Computed properties of PtCu5Ti4 (P3m1)

This crystal was built from NiCu5Al4 (P3m1; itself made from Al by substitution) by replacing Ni by Pt, then replacing Al by Ti.

How was it computed?
Structure relaxed by PBEsol in our DFT code. Also run on that structure: the hybrid HSE06 (our DFT code). Relaxed separately: the machine-learned potential MACE-MPA-0.

Computing times, on virtual CPUs of a shared Intel Xeon server
Method | k-points | One run
PBEsol (our DFT code) | 14×14×2 | 2.3 min on 1 CPU
r2SCAN (VASP) | 14×14×2 | not given
HSE06 (our DFT code) | 13×13×2 | 3.3 min on 8 CPUs
MACE-MPA-0 | n/a | under 1 s on 1 CPU
PBEsol+DMFT (w2dynamics) | 16×16×2 | not given
One run is the wall time to compute the 10-atom cell from scratch, at fixed geometry with those k-points, plus any analysis of its bands, orbitals and charges, which differs between methods. DMFT's k-points and times are for primitive cells, which can have fewer atoms, and one run covers its bands and all the iterations of its loop.

HSE06 tends to make a metal's bands too wide and its moments too large, so a GGA is often nearer to measurement. The density of states is a broadened average over interpolated bands, and can be 20% or more from the value at the Fermi level itself.

Where are the atoms?
The crystal is trigonal (P3m1). Its primitive cell in extended XYZ format, in Å:
10
Lattice="-1.3407 2.3221 0 -1.3407 -2.3221 0 0 0 22.1646" pbc="T T T"
Ti 0 0 2.939
Ti 0 0 7.916
Ti -1.341 0.774 5.441
Ti 0 0 12.413
Pt 0 0 16.785
Cu -1.341 0.774 0.726
Cu -1.341 0.774 10.169
Cu -1.341 0.774 14.603
Cu 0 0 20.893
Cu -1.341 0.774 18.939

What does the calculation predict?
Property | PBEsol | HSE06 | MACE-MPA-0
Formation energy (eV/atom) | 0.041 | n/a | 0.022
Volume per atom (Å³) | 13.80 | n/a | 14.43
Bulk modulus (GPa) | n/a | n/a | 125
Density of states at E_F (states/eV per atom) | 0.79 | 0.58 | n/a

It has no band gap in PBEsol, and the states at the Fermi level are mainly Ti d. It has none in HSE06 either. Dynamical mean-field theory (PBEsol+DMFT in w2dynamics; U = 3.7 eV and J = 0.57 eV on Ti d) describes the paramagnet at 600 K. Such results depend on U and J. The paramagnet is a Fermi liquid. It has a mass enhancement of 1.2 and no large unscreened d moment.

What is known of its stability?
At 0 K, MACE-MPA-0 finds no imaginary vibration at the zone centre. In PBEsol it is unstable against its elements.